Relaxed structures: C6H6Se4

Hydrostatic pressure was applied to C6H6Se4. The atoms and the lattice relaxed at each pressure.

C6H6Se4 (P21), relaxed in HSE06+D3 (VASP):
{"group": "P2_1", "cell": {"a": 6.556, "b": 9.573, "c": 7.691, "beta": 101.7}, "sites": [["C", "2a", 0.2069, 0.3349, 0.7026], ["C", "2a", 0.2171, 0.322, 0.208], ["C", "2a", 0.3479, 0.232, 0.7159], ["C", "2a", 0.3546, 0.4434, 0.2848], ["C", "2a", 0.4183, 0.9152, 0.6767], ["C", "2a", 0.4339, 0.7516, 0.1994], ["H", "2a", 0.0437, 0.3178, 0.645], ["H", "2a", 0.0536, 0.353, 0.1794], ["H", "2a", 0.2354, 0.2356, 0.3021], ["H", "2a", 0.2552, 0.438, 0.753], ["H", "2a", 0.258, 0.2848, 0.0855], ["H", "2a", 0.3165, 0.4784, 0.4102], ["Se", "2a", 0.2225, 0.0564, 0.6293], ["Se", "2a", 0.2581, 0.6022, 0.1228], ["Se", "2a", 0.3103, 0.7437, 0.6465], ["Se", "2a", 0.3221, 0.9191, 0.135]]}

C6H6Se4 (P21), at 0.5 GPa, relaxed in HSE06+D3 (VASP):
{"group": "P2_1", "cell": {"a": 6.439, "b": 9.458, "c": 7.494, "beta": 101.09}, "sites": [["C", "2a", 0.2028, 0.3376, 0.7021], ["C", "2a", 0.2128, 0.3194, 0.2033], ["C", "2a", 0.3463, 0.2337, 0.7143], ["C", "2a", 0.3507, 0.4422, 0.283], ["C", "2a", 0.4187, 0.9139, 0.677], ["C", "2a", 0.4325, 0.754, 0.2004], ["H", "2a", 0.0371, 0.32, 0.6444], ["H", "2a", 0.0467, 0.3505, 0.1736], ["H", "2a", 0.23, 0.2317, 0.2992], ["H", "2a", 0.2515, 0.442, 0.7533], ["H", "2a", 0.2569, 0.2824, 0.078], ["H", "2a", 0.3099, 0.4766, 0.4118], ["Se", "2a", 0.2202, 0.0563, 0.6255], ["Se", "2a", 0.2544, 0.6037, 0.1193], ["Se", "2a", 0.31, 0.7402, 0.646], ["Se", "2a", 0.3206, 0.9242, 0.137]]}

C6H6Se4 (P21), at 0.5 GPa, relaxed in rVV10 (our DFT code):
{"group": "P2_1", "cell": {"a": 6.354, "b": 9.384, "c": 7.322, "beta": 100.8}, "sites": [["C", "2a", 0.1888, 0.3409, 0.7065], ["C", "2a", 0.2031, 0.3156, 0.2034], ["C", "2a", 0.3399, 0.2382, 0.7165], ["C", "2a", 0.3458, 0.4387, 0.286], ["C", "2a", 0.4206, 0.9096, 0.6754], ["C", "2a", 0.4357, 0.7598, 0.2006], ["H", "2a", 0.0205, 0.3201, 0.6497], ["H", "2a", 0.0346, 0.3488, 0.1722], ["H", "2a", 0.2173, 0.2264, 0.3018], ["H", "2a", 0.2331, 0.4476, 0.7594], ["H", "2a", 0.2486, 0.2776, 0.0746], ["H", "2a", 0.3028, 0.4763, 0.4173], ["Se", "2a", 0.2137, 0.0544, 0.6205], ["Se", "2a", 0.2473, 0.6083, 0.1159], ["Se", "2a", 0.3114, 0.7303, 0.6438], ["Se", "2a", 0.3225, 0.9357, 0.1346]]}

C6H6Se4 (P21), at 0.5 GPa, relaxed in r2SCAN+D3(BJ) (our DFT code):
{"group": "P2_1", "cell": {"a": 6.322, "b": 9.364, "c": 7.319, "beta": 100.45}, "sites": [["C", "2a", 0.1933, 0.3388, 0.7027], ["C", "2a", 0.2034, 0.3177, 0.2032], ["C", "2a", 0.3429, 0.2356, 0.7141], ["C", "2a", 0.3439, 0.4409, 0.2858], ["C", "2a", 0.4223, 0.9115, 0.6742], ["C", "2a", 0.4332, 0.7574, 0.2008], ["H", "2a", 0.0258, 0.3187, 0.6449], ["H", "2a", 0.0353, 0.3502, 0.1713], ["H", "2a", 0.2174, 0.2291, 0.301], ["H", "2a", 0.2392, 0.4447, 0.7553], ["H", "2a", 0.2517, 0.2802, 0.076], ["H", "2a", 0.3005, 0.4764, 0.4171], ["Se", "2a", 0.2182, 0.0545, 0.6223], ["Se", "2a", 0.2479, 0.6071, 0.1194], ["Se", "2a", 0.3154, 0.7341, 0.6418], ["Se", "2a", 0.3231, 0.9313, 0.1345]]}

C6H6Se4 (P21), at 1 GPa, relaxed in HSE06+D3 (VASP):
{"group": "P2_1", "cell": {"a": 6.356, "b": 9.355, "c": 7.367, "beta": 101.22}, "sites": [["C", "2a", 0.1968, 0.339, 0.706], ["C", "2a", 0.2074, 0.3178, 0.2031], ["C", "2a", 0.3431, 0.2348, 0.7159], ["C", "2a", 0.3475, 0.4417, 0.2842], ["C", "2a", 0.4191, 0.9126, 0.6764], ["C", "2a", 0.4323, 0.7561, 0.1996], ["H", "2a", 0.0286, 0.3204, 0.6494], ["H", "2a", 0.0392, 0.3495, 0.1727], ["H", "2a", 0.2246, 0.2291, 0.3004], ["H", "2a", 0.2458, 0.4445, 0.7585], ["H", "2a", 0.2516, 0.2805, 0.0755], ["H", "2a", 0.3078, 0.4759, 0.416], ["Se", "2a", 0.2165, 0.0556, 0.6245], ["Se", "2a", 0.2486, 0.6055, 0.1193], ["Se", "2a", 0.3109, 0.7366, 0.6446], ["Se", "2a", 0.3208, 0.9285, 0.1346]]}

C6H6Se4 (P21), at 1 GPa, relaxed in rVV10 (our DFT code):
{"group": "P2_1", "cell": {"a": 6.297, "b": 9.327, "c": 7.235, "beta": 100.83}, "sites": [["C", "2a", 0.1883, 0.3426, 0.7066], ["C", "2a", 0.1999, 0.314, 0.2015], ["C", "2a", 0.3407, 0.2391, 0.7167], ["C", "2a", 0.3429, 0.4382, 0.2852], ["C", "2a", 0.4214, 0.9092, 0.676], ["C", "2a", 0.4328, 0.7609, 0.2003], ["H", "2a", 0.0184, 0.3216, 0.6497], ["H", "2a", 0.0298, 0.3469, 0.1697], ["H", "2a", 0.2146, 0.2243, 0.3011], ["H", "2a", 0.2332, 0.45, 0.7598], ["H", "2a", 0.2462, 0.276, 0.0713], ["H", "2a", 0.2997, 0.4754, 0.4183], ["Se", "2a", 0.2126, 0.0545, 0.62], ["Se", "2a", 0.242, 0.6089, 0.1143], ["Se", "2a", 0.3117, 0.7288, 0.6436], ["Se", "2a", 0.3189, 0.938, 0.1345]]}

C6H6Se4 (P21), at 1 GPa, relaxed in r2SCAN+D3(BJ) (our DFT code):
{"group": "P2_1", "cell": {"a": 6.257, "b": 9.287, "c": 7.238, "beta": 100.73}, "sites": [["C", "2a", 0.1904, 0.3406, 0.7049], ["C", "2a", 0.1996, 0.3159, 0.2024], ["C", "2a", 0.3414, 0.4404, 0.2859], ["C", "2a", 0.3416, 0.2367, 0.7153], ["C", "2a", 0.4223, 0.9108, 0.6742], ["C", "2a", 0.4316, 0.7589, 0.1999], ["H", "2a", 0.0207, 0.3201, 0.6475], ["H", "2a", 0.0296, 0.3485, 0.1702], ["H", "2a", 0.2148, 0.2266, 0.3012], ["H", "2a", 0.237, 0.4473, 0.7582], ["H", "2a", 0.2476, 0.2785, 0.0736], ["H", "2a", 0.2988, 0.4756, 0.4192], ["Se", "2a", 0.2153, 0.0544, 0.622], ["Se", "2a", 0.2424, 0.608, 0.1186], ["Se", "2a", 0.3151, 0.7318, 0.6411], ["Se", "2a", 0.3207, 0.9343, 0.133]]}

C6H6Se4 (P21), at 1.5 GPa, relaxed in HSE06+D3 (VASP):
{"group": "P2_1", "cell": {"a": 6.271, "b": 9.284, "c": 7.243, "beta": 100.41}, "sites": [["C", "2a", 0.1953, 0.3412, 0.7045], ["C", "2a", 0.2048, 0.3158, 0.2013], ["C", "2a", 0.343, 0.236, 0.7154], ["C", "2a", 0.3444, 0.4411, 0.2829], ["C", "2a", 0.4199, 0.912, 0.6758], ["C", "2a", 0.4309, 0.7572, 0.1984], ["H", "2a", 0.0259, 0.3227, 0.6464], ["H", "2a", 0.035, 0.3476, 0.1687], ["H", "2a", 0.22, 0.2272, 0.3011], ["H", "2a", 0.2443, 0.4476, 0.7575], ["H", "2a", 0.2533, 0.2773, 0.0731], ["H", "2a", 0.3011, 0.4758, 0.4162], ["Se", "2a", 0.2155, 0.0557, 0.623], ["Se", "2a", 0.2467, 0.6055, 0.1153], ["Se", "2a", 0.3114, 0.7345, 0.6413], ["Se", "2a", 0.3196, 0.9311, 0.1322]]}

C6H6Se4 (P21), at 1.5 GPa, relaxed in rVV10 (our DFT code):
{"group": "P2_1", "cell": {"a": 6.233, "b": 9.247, "c": 7.208, "beta": 100.72}, "sites": [["C", "2a", 0.1837, 0.3446, 0.7098], ["C", "2a", 0.1989, 0.3121, 0.2026], ["C", "2a", 0.3374, 0.2403, 0.7189], ["C", "2a", 0.3421, 0.4378, 0.2862], ["C", "2a", 0.4201, 0.9086, 0.6743], ["C", "2a", 0.4342, 0.7621, 0.1977], ["H", "2a", 0.0123, 0.3236, 0.6526], ["H", "2a", 0.0272, 0.3451, 0.1685], ["H", "2a", 0.2125, 0.2223, 0.3034], ["H", "2a", 0.2289, 0.4525, 0.7644], ["H", "2a", 0.248, 0.273, 0.0731], ["H", "2a", 0.2978, 0.4754, 0.4196], ["Se", "2a", 0.2086, 0.0547, 0.6205], ["Se", "2a", 0.2406, 0.6091, 0.114], ["Se", "2a", 0.3102, 0.7266, 0.6397], ["Se", "2a", 0.3202, 0.9405, 0.129]]}

C6H6Se4 (P21), at 1.5 GPa, relaxed in r2SCAN+D3(BJ) (our DFT code):
{"group": "P2_1", "cell": {"a": 6.182, "b": 9.225, "c": 7.173, "beta": 100.18}, "sites": [["C", "2a", 0.1873, 0.3424, 0.7045], ["C", "2a", 0.1978, 0.3143, 0.2011], ["C", "2a", 0.3393, 0.44, 0.2848], ["C", "2a", 0.3401, 0.2376, 0.7155], ["C", "2a", 0.4222, 0.9103, 0.6739], ["C", "2a", 0.4316, 0.7597, 0.1984], ["H", "2a", 0.0165, 0.3218, 0.646], ["H", "2a", 0.0263, 0.347, 0.1664], ["H", "2a", 0.2108, 0.2252, 0.3016], ["H", "2a", 0.2339, 0.4497, 0.7584], ["H", "2a", 0.2499, 0.2758, 0.0726], ["H", "2a", 0.2938, 0.4757, 0.4186], ["Se", "2a", 0.2131, 0.0544, 0.6213], ["Se", "2a", 0.2412, 0.6081, 0.1157], ["Se", "2a", 0.315, 0.73, 0.6391], ["Se", "2a", 0.3208, 0.9363, 0.1299]]}

C6H6Se4 (P21), at 2 GPa, relaxed in HSE06+D3 (VASP):
{"group": "P2_1", "cell": {"a": 6.199, "b": 9.229, "c": 7.165, "beta": 100.08}, "sites": [["C", "2a", 0.1911, 0.3418, 0.7044], ["C", "2a", 0.2013, 0.3151, 0.1991], ["C", "2a", 0.341, 0.2364, 0.7148], ["C", "2a", 0.3415, 0.4409, 0.282], ["C", "2a", 0.4206, 0.9113, 0.676], ["C", "2a", 0.431, 0.7584, 0.1989], ["H", "2a", 0.0202, 0.3226, 0.6464], ["H", "2a", 0.0299, 0.3472, 0.1654], ["H", "2a", 0.215, 0.2259, 0.2998], ["H", "2a", 0.2396, 0.4489, 0.7581], ["H", "2a", 0.2519, 0.2764, 0.07], ["H", "2a", 0.2968, 0.4753, 0.4168], ["Se", "2a", 0.2138, 0.0551, 0.6208], ["Se", "2a", 0.244, 0.6068, 0.1142], ["Se", "2a", 0.3128, 0.7325, 0.6411], ["Se", "2a", 0.3203, 0.9337, 0.1328]]}

C6H6Se4 (P21), at 2 GPa, relaxed in rVV10 (our DFT code):
{"group": "P2_1", "cell": {"a": 6.176, "b": 9.24, "c": 7.111, "beta": 100.03}, "sites": [["C", "2a", 0.1815, 0.3438, 0.7058], ["C", "2a", 0.1948, 0.3127, 0.1992], ["C", "2a", 0.3372, 0.2397, 0.7162], ["C", "2a", 0.3386, 0.4381, 0.2838], ["C", "2a", 0.4222, 0.9083, 0.6757], ["C", "2a", 0.4336, 0.7622, 0.1997], ["H", "2a", 0.0096, 0.322, 0.6479], ["H", "2a", 0.0225, 0.3464, 0.1639], ["H", "2a", 0.2057, 0.2231, 0.3014], ["H", "2a", 0.2254, 0.4522, 0.7598], ["H", "2a", 0.2464, 0.273, 0.0687], ["H", "2a", 0.2916, 0.4755, 0.4186], ["Se", "2a", 0.2095, 0.0538, 0.6172], ["Se", "2a", 0.2396, 0.61, 0.1107], ["Se", "2a", 0.3138, 0.7257, 0.6409], ["Se", "2a", 0.3211, 0.9416, 0.1327]]}

C6H6Se4 (P21), at 2 GPa, relaxed in r2SCAN+D3(BJ) (our DFT code):
{"group": "P2_1", "cell": {"a": 6.13, "b": 9.192, "c": 7.089, "beta": 99.77}, "sites": [["C", "2a", 0.1844, 0.3425, 0.7032], ["C", "2a", 0.1948, 0.3141, 0.199], ["C", "2a", 0.3368, 0.44, 0.2837], ["C", "2a", 0.3388, 0.2377, 0.7144], ["C", "2a", 0.4233, 0.9098, 0.6742], ["C", "2a", 0.4317, 0.7604, 0.1992], ["H", "2a", 0.0127, 0.3213, 0.6442], ["H", "2a", 0.0225, 0.3473, 0.1627], ["H", "2a", 0.2056, 0.2249, 0.3009], ["H", "2a", 0.2302, 0.4504, 0.7572], ["H", "2a", 0.2492, 0.2747, 0.0699], ["H", "2a", 0.2896, 0.4755, 0.4189], ["Se", "2a", 0.2124, 0.0538, 0.6193], ["Se", "2a", 0.2397, 0.6091, 0.1139], ["Se", "2a", 0.3169, 0.7287, 0.6386], ["Se", "2a", 0.3219, 0.9382, 0.1316]]}
